Relaxed structures: SrAl2Te4

One point defect at a time was put into SrAl2Te4: Al vacancy; Sr vacancy; Te vacancy. The perfect cell has 28 atoms. Its lattice was held, and the atoms relaxed.

A neutral Al vacancy in SrAl2Te4 (I422), 28-atom cell, spin-polarized, relaxed in r2SCAN (VASP):
27
Lattice="-8.4051 0 6.7157 0 -8.4051 -6.7157 8.4051 0 6.7157" pbc="T T T"
Te 1.256 -5.628 -1.805
Te -2.681 -7.024 -1.724
Al -4.208 -8.336 -0.01
Al -0.078 -4.204 -0.003
Te 2.777 -6.975 1.656
Te -5.689 -6.941 1.669
Te -1.436 -5.673 1.739
Te -2.681 -1.384 1.717
Te 1.256 -2.78 1.798
Sr 4.181 -4.167 3.288
Sr -4.225 -4.241 3.421
Al 4.088 -0.001 3.354
Al 0.031 -4.397 3.558
Te -2.822 -7.034 5.011
Te 1.708 -5.655 5.044
Te 6.97 -2.735 4.97
Te 2.716 -1.467 5.04
Te -5.628 -1.433 5.053
Te -1.486 -3.303 5.582
Sr 0.032 -8.29 6.575
Al 4.197 -0.072 6.718
Sr 0.032 -0.118 6.85
Te -1.486 -5.105 7.843
Te 1.708 -2.753 8.381
Te -2.822 -1.375 8.414
Al 0.031 -4.011 9.867
Al 4.19 -0.001 10.07

A neutral Al vacancy in SrAl2Te4 (I422), 28-atom cell, spin-polarized, relaxed in PBEsol (VASP):
27
Lattice="-8.2118 0 6.6456 0 -8.2118 -6.6456 8.2118 0 6.6456" pbc="T T T"
Te 1.282 -5.544 -1.789
Te -2.565 -6.834 -1.716
Al -4.125 -8.128 -0.013
Al -0.071 -4.107 -0.003
Te 2.656 -6.755 1.642
Te -5.621 -6.703 1.641
Te -1.45 -5.581 1.718
Te -2.565 -1.381 1.709
Te 1.282 -2.671 1.782
Sr 4.111 -4.091 3.259
Al 3.937 -0.001 3.319
Sr -4.101 -4.124 3.38
Al 0.043 -4.304 3.525
Te -2.727 -6.84 4.949
Te 6.762 -2.634 4.921
Te 1.717 -5.614 4.971
Te -5.556 -1.459 4.997
Te 2.591 -1.512 4.998
Te -1.452 -3.185 5.54
Sr 0.026 -8.112 6.505
Al 4.087 -0.086 6.652
Sr 0.026 -0.102 6.779
Te -1.452 -5.029 7.744
Te 1.717 -2.601 8.314
Te -2.727 -1.374 8.336
Al 0.043 -3.91 9.759
Al 4.061 -0.001 9.965

A neutral Sr vacancy in SrAl2Te4 (I422), 28-atom cell, relaxed in r2SCAN (VASP):
{"group": "I422", "cell": {"a": 11.887, "c": 13.431}, "sites": [["Al", "8g", 0.2441, 0.2441, 0], ["Al", "8j", 0.2464, 0.2536, 0.25], ["Sr", "2b", 0, 0, 0.5], ["Sr", "4d", 0, 0.5, 0.25], ["Te", "16k", 0.0768, 0.2488, 0.1268], ["Te", "16k", 0.0829, 0.251, 0.6236]]}

A neutral Sr vacancy in SrAl2Te4 (I422), 28-atom cell, relaxed in PBEsol (VASP):
{"group": "I422", "cell": {"a": 11.613, "c": 13.291}, "sites": [["Al", "8g", 0.2427, 0.2427, 0], ["Al", "8j", 0.2458, 0.2542, 0.25], ["Sr", "2b", 0, 0, 0.5], ["Sr", "4d", 0, 0.5, 0.25], ["Te", "16k", 0.0694, 0.2454, 0.1273], ["Te", "16k", 0.0775, 0.2515, 0.623]]}

A neutral Te vacancy in SrAl2Te4 (I422), 28-atom cell, relaxed in r2SCAN (VASP):
27
Lattice="-8.4051 0 6.7157 0 -8.4051 -6.7157 8.4051 0 6.7157" pbc="T T T"
Te 1.429 -5.569 -1.822
Te -2.824 -6.97 -1.689
Sr -0.056 -8.277 -0.196
Al 0.025 -4.155 -0.08
Sr 8.392 -8.39 0
Te -5.631 -6.972 1.69
Te 2.677 -7.039 1.687
Te 6.803 -5.805 1.679
Te -1.376 -5.578 1.679
Te 1.437 -2.766 1.679
Te -2.836 -1.526 1.671
Al 0.048 -4.177 3.438
Sr 4.218 -4.216 3.358
Al 4.182 -0.029 3.368
Sr -4.074 -4.258 3.554
Te 7.084 -2.749 4.854
Te -2.767 -7.027 5.047
Te -5.655 -1.471 5.008
Te 2.731 -1.453 5.066
Te 1.454 -5.524 5.219
Te -1.366 -2.774 5.18
Al -4.231 -0.021 6.706
Al 4.167 -0.019 6.735
Al 0.027 -4.146 7.064
Te -2.769 -1.428 8.384
Al 0.056 -4.175 9.726
Al 4.183 -0.036 10.055

A neutral Te vacancy in SrAl2Te4 (I422), 28-atom cell, relaxed in PBEsol (VASP):
27
Lattice="-8.2118 0 6.6456 0 -8.2118 -6.6456 8.2118 0 6.6456" pbc="T T T"
Te 1.43 -5.506 -1.792
Te -2.698 -6.755 -1.664
Sr -0.046 -8.124 -0.146
Al 0.027 -4.064 -0.073
Al 4.083 -8.206 0.019
Sr 8.2 -8.204 0.004
Te -2.715 -1.532 1.644
Te -5.55 -6.763 1.669
Te 2.574 -6.821 1.678
Te 6.605 -5.713 1.661
Te -1.392 -5.498 1.661
Te 1.452 -2.654 1.661
Sr 4.113 -4.118 3.319
Al -4.1 -0.023 3.303
Al 4.087 -0.022 3.339
Al 0.042 -4.079 3.396
Sr -4.019 -4.152 3.468
Te 6.88 -2.643 4.807
Te -5.568 -1.472 4.946
Te -2.65 -6.804 4.987
Te 2.634 -1.462 5.022
Te -1.4 -2.676 5.114
Te 1.463 -5.438 5.161
Al -4.127 -0.019 6.63
Al 0.027 -4.039 6.976
Te -2.657 -1.444 8.3
Al 0.067 -4.079 9.638
